Computed properties of BeMn3Te4 (Cm)

This crystal was derived from MgCd3Te4 (P3m1; itself made from CdTe by substitution) by replacing Mg by Be, then replacing Cd by Mn.

How was it computed?
We optimised the atoms and lattice with plane-wave PBEsol in our DFT code, keeping the symmetry. For comparison we relaxed it with the hybrid HSE06 (our DFT code).

Computing times, on virtual CPUs of a shared AMD EPYC server
Method | k-points | One run
PBEsol (our DFT code) | 6×4×6 | 3.7 min on 2 CPUs
r2SCAN (our DFT code) | 6×4×6 | 2.4 min on 6 CPUs
TASK (GPAW) | 6×4×6 | not given
HSEsol (our DFT code) | 4×2×4 | 2.9 min on 8 CPUs
HSE06 (our DFT code) | 4×2×4 | 2.9 min on 8 CPUs
PBEsol+DMFT (w2dynamics) | 10×10×2 | not given
One run is the wall time to compute the 16-atom cell from scratch, at fixed geometry with those k-points, plus any analysis of its bands, orbitals and charges, which differs between methods. Semilocal runs correct the energies, forces and stresses of HSEsol (our DFT code) and HSE06 (our DFT code) for a coarse k-mesh, and a single run's time leaves them out. DMFT's k-points and times are for primitive cells, which can have fewer atoms, and one run covers its bands and all the iterations of its loop.

Spin-orbit coupling is left out of the properties listed below, though the crystal holds Te. The formation energy's elemental references include antiferromagnetic fcc Mn. The HSE06 k-mesh is coarse, which can put its gap about 0.05 eV off. Bulk BeMn3Te4 was computed with one antiparallel order, which can lower its symmetry. At its relaxed geometry under PBEsol, the parallel order ends about 255 meV per magnetic atom higher, and no other order was tried.

What does the calculation predict?
Property | Method and value
Band gap (eV) | PBEsol gives 0.92, HSE06 gives 2.71
Formation energy (eV/atom) | PBEsol gives −0.017, HSE06 gives −0.620
Volume per atom (Å³) | PBEsol gives 26.93, HSE06 gives 29.75
Bulk modulus (GPa) | PBEsol gives 42

In PBEsol the gap is indirect; the valence edge is mainly Te p and Mn d; the conduction edge is mainly Mn d. Dynamical mean-field theory (PBEsol+DMFT in w2dynamics; U = 6 eV and J = 0.76 eV on Mn d; a static U of 2 eV on Te p) describes the paramagnet at 600 K. Such results depend on U and J, and a gap is typically 0.6 eV off. The paramagnet is an insulator, whose states are 36% Mn d just below the gap and 24% just above. It has a gap of about 1.8 eV and unscreened d moments of up to 4.7 μB.

What is known of its stability?
At 0 K, PBEsol finds no imaginary vibration at the zone centre. The machine-learned potential SevenNet-0+D3(BJ) relaxes the crystal into a higher symmetry, or very nearly so.

Where are the atoms?
The crystal is monoclinic (Cm). Its 16-atom cell in POSCAR format:
BeMn3Te4
1.0
4.207 0 0
0 7.0917 -0.0098
-2.1035 3.5271 14.4393
Be Mn Te
2 6 8
Direct
0.0004 0.3354 0.0007
0.5004 0.8354 0.0007
0.6229 0.0422 0.2457
0.2521 0.0858 0.5042
0.8819 0.7795 0.7639
0.1229 0.5422 0.2457
0.7521 0.5858 0.5042
0.3819 0.2795 0.7639
0.085 0.2454 0.1701
0.7144 0.9592 0.4288
0.3437 0.9812 0.6873
0.9746 0.6962 0.9493
0.585 0.7454 0.1701
0.2144 0.4592 0.4288
0.8437 0.4812 0.6873
0.4746 0.1962 0.9492